Crystal record: TiWS2Se2 (P-3m1)

TiWS2Se2 was derived from TiSnS2Se2 (P-3m1; itself made from SnSe2 by substitution) by replacing Sn by W.

Method
Our DFT code relaxed the cell in r2SCAN+rVV10, with our DFT code's soft PAW datasets, plane waves to 500 eV, Gaussian smearing of 0.1 eV. A copy was also relaxed with rVV10 (our DFT code) and vdW-DF-cx (VASP).

Computing times, on virtual CPUs of a shared AMD EPYC server
Method | k-points | One run
r2SCAN+rVV10 (our DFT code) | 11×11×3 | 31 s on 1 CPU
r2SCAN+rVV10 (VASP) | 11×11×3 | not given
rVV10 (our DFT code) | 11×11×3 | 23 s on 1 CPU
vdW-DF-cx (VASP) | 11×11×3 | not given
SCAN+rVV10 (VASP) | 11×11×3 | not given
r2SCAN+rVV10 (VASP, second run) | 11×11×3 | not given
HSE06 (our DFT code) | 6×6×2 | 43 s on 1 CPU
One run is the wall time to compute the 6-atom cell from scratch, at fixed geometry with those k-points, plus any analysis of its bands, orbitals and charges, which differs between methods.

A machine-learned potential finds that this structure, once disturbed, distorts and gains at least 76 meV per atom. The formation energy's elemental references include the S8 molecule. The density of states is a broadened average over interpolated bands, and can be 20% or more from the value at the Fermi level itself.

Properties
Property | r2SCAN+rVV10 | rVV10 | vdW-DF-cx
Formation energy (eV/atom) | −0.976 | −0.844 | n/a
Volume per atom (Å³) | 19.70 | 20.22 | 18.85
Bulk modulus (GPa) | 47 | 48 | n/a
Density of states at E_F (states/eV per atom) | 0.30 | 0.36 | 0.31
Shear modulus (GPa) | 35 | 32 | n/a
Highest phonon at Γ (cm⁻¹) | n/a | 383 | n/a

It has no band gap in r2SCAN+rVV10, and the states at the Fermi level are mainly Ti d and W d.

Stability
At 0 K, rVV10 finds no imaginary vibration at the zone centre.

Structure
{"space_group": "P-3m1 (No. 164)", "abc_angstrom": [3.37, 3.37, 12.02], "angles": [90, 90, 120], "sites": [["S", "2d", 0.3333, 0.6667, 0.1189], ["Ti", "1a", 0, 0, 0], ["Se", "2d", 0.6667, 0.3333, 0.3632], ["W", "1b", 0, 0, 0.5]]}